Crystal record: Ti5Au (P4/mmm)

Ti5Au was modelled from Ta5Ir (C2/m) by replacing Ta by Ti, then relaxing it anew from a structure of space group P4/mmm, then replacing Ir by Au.

Method
The geometry is from PBEsol (our DFT code, 420 eV cutoff) under symmetry constraints. Single-point runs followed with r2SCAN (VASP). Values from the hybrid HSE06 (our DFT code) and the machine-learned potential PET-OMat-S follow a separate relaxation.

Computing times, on virtual CPUs of a shared AMD EPYC server
Method | k-points | One run
PBEsol (our DFT code) | 13×13×4 | 27 s on 1 CPU
r2SCAN (VASP) | 13×13×4 | not given
HSEsol (our DFT code) | 11×11×3 | 40 s on 4 CPUs
HSE06 (our DFT code) | 11×11×3 | 37 s on 4 CPUs
PET-OMat-S | n/a | under 1 s on 1 CPU
One run is the wall time to compute the 6-atom cell from scratch, at fixed geometry with those k-points, plus any analysis of its bands, orbitals and charges, which differs between methods.

HSE06 tends to make a metal's bands too wide and its moments too large, so a GGA is often nearer to measurement. The density of states is a broadened average over interpolated bands, and can be 20% or more from the value at the Fermi level itself.

Structure
The crystal is tetragonal (P4/mmm). Its primitive cell in POSCAR format:
Ti5Au
1.0
2.903 0 0
0 2.903 0
0 0 11.8067
Ti Au
5 1
Direct
0 0 0
0 0 0.3336
0 0 0.6664
0.5 0.5 0.17
0.5 0.5 0.83
0.5 0.5 0.5

Stability
At 0 K, PBEsol finds no imaginary vibration at the zone centre.

Properties
Property | Method and value
Formation energy (eV/atom) | PBEsol gives −0.154, HSE06 gives −0.124, PET-OMat-S gives −0.158
Volume per atom (Å³) | PBEsol gives 16.58, HSE06 gives 17.15, PET-OMat-S gives 17.22
Bulk modulus (GPa) | PBEsol gives 128, PET-OMat-S gives 105
Density of states at E_F (states/eV per atom) | PBEsol gives 1.21, HSE06 gives 0.72, r2SCAN gives 1.10
Shear modulus (GPa) | PBEsol gives 49, PET-OMat-S gives 47
Debye temperature from elasticity (K) | PBEsol gives 339, PET-OMat-S gives 335
Highest phonon at Γ (cm⁻¹) | PBEsol gives 266, PET-OMat-S gives 268

It has no band gap in PBEsol, and the states at the Fermi level are mainly Ti d. It has none in HSEsol or HSE06 either.